Monoclinic Pr4V7Sn2Ge4 from first principles

The starting structure is that of Mg7Sm4Ge6 (C2/m), with Sm replaced by Pr, Mg replaced by V, and the Ge on one of its sites replaced by Sn.

VASP relaxed the atoms and the lattice in PBE, with PBE PAW potentials (V_pv, Ge_d, Sn_d, Pr_3), a 520 eV cutoff, Gaussian smearing of 0.1 eV and 6×6×6 k-points along the computed cell's own vectors. The spins are collinear and spin–orbit coupling is left out, so no moment has an orbital part. An atom's moment is the part within a sphere round it, so the atoms' moments needn't add up to the cell's. In a test, such moments on V to Ni lay typically 0.2 to 0.4 μB from measured ordered moments. In a test, a search of spin orders like the one below ended with antiparallel spins for three in four known antiferromagnets, and with parallel ones for seven in eight ferromagnets.

Computing times, on virtual CPUs of a shared server
Method | k-points | Work | Runs | Total CPU time
PBE (VASP) | 6×6×6 | 1 cell of 17 atoms, relaxed | 6 | 29 h
A total includes any relaxation, mostly from another method's geometry, and further runs for band edges, spin states, other properties or references, whose cells and meshes can differ.

The atoms moved far, or the cell changed much in shape, as it relaxed. So its bonds may not be those of the starting structure. The 4f electrons of Pr are frozen in the core, as in Pr³⁺, so no computed moment includes theirs. By Hund's rules the free ion has 3.2 μB, from spin and orbit together, and a crystal's field can lower that. The PBE formation energy is against the pure elements, each relaxed by the same method, and has no fitted corrections. In a test on known compounds, such values lay typically 0.05 eV per atom from measured enthalpies, and over 0.18 in one case of ten. It doesn't show whether the crystal is stable against other compounds.

Property | Method and value
Net spin moment of the 17-atom cell, without the 4f electrons of Pr | PBE gives 1.22 μB
Formation energy | PBE gives −0.292 eV/atom
Volume | PBE gives 21.10 Å³ per atom

In PBE the state given has antiparallel spins that don't cancel, and no gap or one of under 0.1 eV. Its spins started with sizes of 2.5 μB on V. The crystal was first relaxed from a start with parallel spins, and two other patterns of signs were then tried at that geometry. The first state is the one given. The nearest other had no atom with a moment of 0.1 μB or more, with a net moment of 0.00 μB for this cell, and lay 12 meV per atom of V above it. An order that wasn't tried may lie lower. The relaxation kept the symmetry of the atoms and their starting spins. Any distortions of under 0.02 Å were then averaged out.

The crystal is monoclinic, C2/m (No. 12), with a = 16.450 Å, b = 4.380 Å, c = 11.642 Å, β = 121.2°. These and the sites are of the conventional cell, and the computed one has 17 atoms.

Element | Site | Position | Spin moment in PBE, without the 4f electrons of Pr (μB)
V | 4i | 0.0196, 0, 0.1399 | −0.15
V | 4i | 0.0426, 0, 0.3914 | 1.27
V | 4i | 0.5772, 0, 0.0871 | 0.08
V | 2d | 0, 1/2, 1/2 | −1.23
Ge | 4i | 0.1471, 0, 0.0619 | 0.01
Ge | 4i | 0.5802, 0, 0.3151 | −0.02
Sn | 4i | 0.1345, 0, 0.6590 | 0.00
Pr | 4i | 0.2375, 0, 0.3669 | −0.02
Pr | 4i | 0.3641, 0, 0.1386 | −0.02